Tetragonal Zr2NiAu from first principles

This crystal was built from Ti2NiAu (P4mm) by replacing Ti by Zr.

Structure relaxed by r2SCAN in our DFT code. Relaxed separately: PBEsol (our DFT code).

Computing times, on virtual CPUs of a shared Intel Xeon server
Method | k-points | One run
r2SCAN (our DFT code) | 12×12×7 | 1.9 min on 1 CPU
PBEsol (our DFT code) | 12×12×7 | 60 s on 1 CPU
r2SCAN-L (VASP) | 12×12×7 | not given
revTPSS (VASP) | 12×12×7 | not given
HSE06 (our DFT code) | 10×10×6 | 96 s on 4 CPUs
One run is the wall time to compute the 4-atom cell from scratch, at fixed geometry with those k-points, plus any analysis of its bands, orbitals and charges, which differs between methods.

The properties listed below are for a state with no moment on Ni. The plasma energy is the unscreened one, from the bands' slopes on the Fermi surface, which was sampled on a fine grid of its own, and not on the k-mesh. It is not the plasmon's energy, which is shifted by transitions between bands. Among metals that have been measured, Drude fits to optical data mostly come within 10% of such values for simple and noble metals. They are up to about 40% lower for transition metals and their compounds, and lower still for strongly correlated ones. The mean over directions is a root mean square. Spin-orbit coupling can matter with Au: in tests on metals with 5d elements, it lowered the plasma energy by 5% typically and 17% at most. The resistivity is only the part that phonons cause in a perfect, ordered crystal, by the Boltzmann equation with harmonic phonons and no thermal expansion. In tests, half of 74 compounds measured 1.1 to 2 times r2SCAN's value, or 1.2 to 2.1 times PBEsol's, in part from their defects. A quarter measured more, carbides often several times as much, and a few about a third less than was computed. Spin-orbit coupling is left out, and can matter with Au: in tests with Ta, W, Re, Ir and Pt, leaving it out put the resistivity 4 to 36% low. The mean over directions is the inverse of the mean conductivity, and is near a polycrystal's value.

data_Zr2NiAu
_symmetry_space_group_name_H-M 'P4mm'
_symmetry_Int_Tables_number 99
_cell_length_a 3.379
_cell_length_b 3.379
_cell_length_c 6.383
_cell_angle_alpha 90
_cell_angle_beta 90
_cell_angle_gamma 90
loop_
_atom_site_label
_atom_site_fract_x
_atom_site_fract_y
_atom_site_fract_z
Zr1 0 0 0.9764
Zr2 0.5 0.5 0.2918
Ni1 0 0 0.4934
Au1 0.5 0.5 0.7322

Formation energy (eV/atom): r2SCAN gives −0.398, PBEsol gives −0.413
Volume per atom (Å³): r2SCAN gives 18.22, PBEsol gives 17.68
Resistivity from phonons at 300 K (mean over directions), in μΩ cm: r2SCAN gives 21.6, PBEsol gives 18.7
Drude plasma energy (mean over directions), in eV: r2SCAN gives 4.16, PBEsol gives 4.14

It has no band gap in r2SCAN. It has none in HSE06 either. The force field EAM has no result, as it relaxes the crystal to another structure.

At 0 K, r2SCAN finds no imaginary vibration in a supercell of 128 atoms.